Computed properties of Sc6SiSe3S2 (C2/m)

The starting structure is a calculated one from the Alexandria database (agm004598443).

How was it computed?
Our DFT code relaxed the cell in r2SCAN, with our DFT code's soft PAW datasets, plane waves to 500 eV, Gaussian smearing of 0.1 eV. That geometry also served for the hybrid HSE06 (our DFT code). A copy was also relaxed with PBEsol (our DFT code).

Computing times, on virtual CPUs of a shared AMD EPYC server
Method | k-points | One run
r2SCAN (our DFT code) | 6×6×5 | 2 min on 1 CPU
r2SCAN (VASP) | 6×6×5 | not given
PBEsol (our DFT code) | 6×6×5 | 70 s on 1 CPU
r2SCAN+SOC (our DFT code) | 6×6×5 | 2.4 min on 2 CPUs
HSE06 (our DFT code) | 6×6×5 | 97 s on 8 CPUs
HSEsol (our DFT code) | 6×6×5 | 1.8 min on 8 CPUs
One run is the wall time to compute the 12-atom cell from scratch, at fixed geometry with those k-points, plus any analysis of its bands, orbitals and charges, which differs between methods.

The formation energy's elemental references include the S8 molecule. HSE06 tends to make a metal's bands too wide and its moments too large, so a GGA is often nearer to measurement. The density of states is a broadened average over interpolated bands, and can be 20% or more from the value at the Fermi level itself.

Where are the atoms?
data_Sc6SiSe3S2
_symmetry_space_group_name_H-M 'C2/m'
_symmetry_Int_Tables_number 12
_cell_length_a 6.567
_cell_length_b 11.371
_cell_length_c 6.657
_cell_angle_alpha 90
_cell_angle_beta 109.17
_cell_angle_gamma 90
loop_
_atom_site_label
_atom_site_fract_x
_atom_site_fract_y
_atom_site_fract_z
Si1 0 0 0
S1 0 0.3334 0
Sc1 0.7466 0 0.2271
Sc2 0.2404 0.1646 0.2283
Se1 0 0.5 0.5
Se2 0 0.1677 0.5

What does the calculation predict?
Property | Method and value
Formation energy (eV/atom) | r2SCAN gives −1.816, PBEsol gives −1.680
Volume per atom (Å³) | r2SCAN gives 19.56, PBEsol gives 18.83
Bulk modulus (GPa) | PBEsol gives 93
Density of states within 0.4 eV of E_F (states/eV per atom) | r2SCAN gives 0.45, HSE06 gives 0.36, PBEsol gives 0.44
Shear modulus (GPa) | PBEsol gives 56
Debye temperature from elasticity (K) | PBEsol gives 445

It has no band gap in r2SCAN, and the states at the Fermi level are mainly Sc d. It has none in HSE06 or HSEsol either.

What is known of its stability?
At 0 K, PBEsol finds no imaginary vibration at the zone centre.